Relaxed structures: VS2

One point defect at a time was put into VS2: S vacancy; F interstitial. The perfect cell has 24 atoms. Its lattice was held, and the atoms relaxed.

A neutral S vacancy in VS2 (P63/mmc), 24-atom cell, spin-polarized, relaxed in PBE+D3(BJ) (VASP):
{"group": "P3m1", "cell": {"a": 6.272, "c": 11.573}, "sites": [["S", "1a", 0, 0, 0.8338], ["S", "1b", "1/3", "2/3", 0.1233], ["S", "1b", "1/3", "2/3", 0.379], ["S", "3d", 0.0038, 0.5019, 0.621], ["S", "3d", 0.3327, 0.1663, 0.1232], ["S", "3d", 0.3334, 0.1667, 0.3793], ["S", "3d", 0.5001, 0.0002, 0.8852], ["V", "1a", 0, 0, 0.2515], ["V", "1b", "1/3", "2/3", 0.7533], ["V", "3d", 0.373, 0.1865, 0.7527], ["V", "3d", 0.5001, 0.0002, 0.2511]]}

A neutral F interstitial in VS2 (P63/mmc), 24-atom cell, spin-polarized, relaxed in PBE+D3(BJ) (VASP):
{"group": "P3m1", "cell": {"a": 6.272, "c": 11.573}, "sites": [["F", "1b", "1/3", "2/3", 0.0294], ["S", "1a", 0, 0, 0.6129], ["S", "1a", 0, 0, 0.869], ["S", "1b", "1/3", "2/3", 0.1695], ["S", "1b", "1/3", "2/3", 0.3774], ["S", "3d", 0.0017, 0.5008, 0.6127], ["S", "3d", 0.328, 0.164, 0.3896], ["S", "3d", 0.334, 0.167, 0.1281], ["S", "3d", 0.5035, 0.007, 0.8659], ["V", "1a", 0, 0, 0.2575], ["V", "1b", "1/3", "2/3", 0.7414], ["V", "3d", 0.3329, 0.1665, 0.7394], ["V", "3d", 0.5153, 0.0305, 0.2629]]}
